Orthorhombic CaScNi2Al4 from first principles

The starting structure is a calculated one from the Open Quantum Materials Database.

The geometry is from r2SCAN (our DFT code, 500 eV cutoff) under symmetry constraints. Single-point runs followed with the hybrid HSE06 (our DFT code). Values from PBEsol (our DFT code) and the machine-learned potential PET-OMat-S follow a separate relaxation.

Computing times, on virtual CPUs of a shared AMD EPYC server
Method | k-points | One run
r2SCAN (our DFT code) | 6×11×11 | 2.7 min on 1 CPU
r2SCAN (VASP) | 6×11×11 | not given
PBEsol (our DFT code) | 6×11×11 | 97 s on 1 CPU
r2SCAN (our DFT code, second run) | 6×11×11 | 94 s on 1 CPU
HSE06 (our DFT code) | 6×10×10 | 1.9 min on 8 CPUs
HISS (our DFT code) | 6×10×10 | 1.7 min on 8 CPUs
PET-OMat-S | n/a | under 1 s on 1 CPU
PBEsol+DMFT (w2dynamics) | 10×10×6 | not given
One run is the wall time to compute the 8-atom cell from scratch, at fixed geometry with those k-points, plus any analysis of its bands, orbitals and charges, which differs between methods. DMFT's k-points and times are for primitive cells, which can have fewer atoms, and one run covers its bands and all the iterations of its loop.

The properties listed below are for a state with no moment on Ni. HSE06 tends to make a metal's bands too wide and its moments too large, so a GGA is often nearer to measurement. The density of states is a broadened average over interpolated bands, and can be 20% or more from the value at the Fermi level itself.

Property | r2SCAN | HSE06 | PBEsol | PET-OMat-S
Formation energy (eV/atom) | −0.563 | n/a | −0.547 | −0.535
Volume per atom (Å³) | 16.94 | n/a | 16.61 | 17.07
Bulk modulus (GPa) | n/a | n/a | 90 | 82
Density of states at E_F (states/eV per atom) | 0.48 | 0.40 | 0.52 | n/a
Shear modulus (GPa) | n/a | n/a | 55 | 47
Debye temperature from elasticity (K) | n/a | n/a | 489 | 451
Highest phonon at Γ (cm⁻¹) | n/a | n/a | 362 | 354

It has no band gap in r2SCAN. It has none in HSE06 or HISS either. Dynamical mean-field theory (PBEsol+DMFT in w2dynamics; U = 8.5 eV and J = 0.93 eV on Ni d) describes the paramagnet at 600 K. Such results depend on U and J. The paramagnet is a Fermi liquid. It has a mass enhancement of 1.0 and no large unscreened d moment.

At 0 K, PBEsol finds no imaginary vibration at the zone centre.

The crystal is orthorhombic (Amm2). Its primitive cell in POSCAR format:
CaScNi2Al4
1.0
6.8866 0 0
0 -2.0071 -4.9008
0 2.0071 -4.9008
Al Ca Sc Ni
4 1 1 2
Direct
0.2014 0.2821 0.2821
0.7986 0.2821 0.2821
0.3096 0.5976 0.5976
0.6904 0.5976 0.5976
0 0.9988 0.9988
0.5 0.8798 0.8798
0 0.7232 0.7232
0.5 0.152 0.152